Crystal record: La2GaAl7 (P-4m2)

The starting structure is a calculated one from the Alexandria database (agm005842013).

PBEsol: plane-wave DFT (VASP), gave the structure
SevenNet-l3i5: machine-learned potential, relaxed for itself
HSE06: hybrid DFT (VASP), relaxed for itself

Computing times, on virtual CPUs of a shared Intel Xeon server
Method | k-points | One run
PBEsol (VASP) | 7×7×3 | 90 s on 1 CPU
MS-PBEl (VASP) | 7×7×3 | 2.9 min on 1 CPU
HSE06 (VASP) | 8×8×4 | 24 min on 16 CPUs
SevenNet-l3i5 | n/a | under 1 s on 1 CPU
One run is the wall time to compute the 10-atom cell from scratch, at fixed geometry with those k-points, plus any analysis of its bands, orbitals and charges, which differs between methods. HSE06 (VASP) takes its exact exchange from every second k-point along each axis.

PBEsol: This metal's shear constants change too much with the k-mesh or smearing to give. HSE06 tends to make a metal's bands too wide and its moments too large, so a GGA is often nearer to measurement. The density of states is a broadened average over interpolated bands, and can be 20% or more from the value at the Fermi level itself.

Property | PBEsol | SevenNet-l3i5 | HSE06
Formation energy (eV/atom) | −0.356 | −0.404 | −0.430
Bulk modulus (GPa) | 74 | n/a | n/a
Density of states within 0.4 eV of E_F (states/eV per atom) | 0.48 | n/a | 0.39

PBEsol in the program GPAW has no result, as it didn't converge within the allowed steps. r2SCAN in the program GPAW has no result, as it didn't converge within the allowed steps.

At 0 K, PBEsol finds no imaginary vibration at the zone centre, though SevenNet-l3i5 finds it unstable, with imaginary vibration at the zone centre (down to 77i cm⁻¹).

The crystal is tetragonal (P-4m2). Its primitive cell in POSCAR format:
La2GaAl7
1.0
4.3155 0 0
0 4.3155 0
0 0 11.0903
Al Ga La
7 1 2
Direct
0.5 0.5 0
0.5 0.5 0.5
0 0 0.5
0 0.5 0.6375
0.5 0 0.3624
0 0.5 0.8668
0.5 0 0.1332
0 0 0
0 0.5 0.248
0.5 0 0.752